Relaxed structures: Ga5AlP4As2

In Ga5AlP4As2, every Ga atom was replaced by B or In. Each began in the structure of Ga5AlP4As2, and the atoms and the lattice relaxed within its symmetry.

In5AlP4As2 (Cm), relaxed in PBEsol:
{"group": "Cm", "cell": {"a": 7.189, "b": 12.473, "c": 7.191, "beta": 109.48}, "sites": [["Al", "2a", 0.1725, 0, 0.4954], ["As", "4b", 0.0482, 0.1581, 0.6205], ["In", "2a", 0.1662, 0.5, 0.9987], ["In", "4b", 0.1617, 0.3367, 0.4962], ["In", "4b", 0.1686, 0.1639, 0.0069], ["P", "2a", 0.0244, 0.5, 0.6199], ["P", "2a", 0.0454, 0, 0.1434], ["P", "4b", 0.0423, 0.3331, 0.1227]]}

In5AlP4As2 (Cm), held on the lattice of Ga5AlP4As2, relaxed in PBEsol:
{"group": "Cm", "cell": {"a": 6.752, "b": 11.699, "c": 6.754, "beta": 109.42}, "sites": [["Al", "2a", 0.3056, 0.5, 0.5178], ["As", "4b", 0.3968, 0.3405, 0.3636], ["In", "2a", 0.3919, 0, 0.0281], ["In", "4b", 0.2855, 0.1623, 0.5026], ["In", "4b", 0.3717, 0.3372, 0.987], ["P", "2a", 0.0098, 0, 0.8585], ["P", "2a", 0.4511, 0, 0.3992], ["P", "4b", 0.4917, 0.1652, 0.87]]}
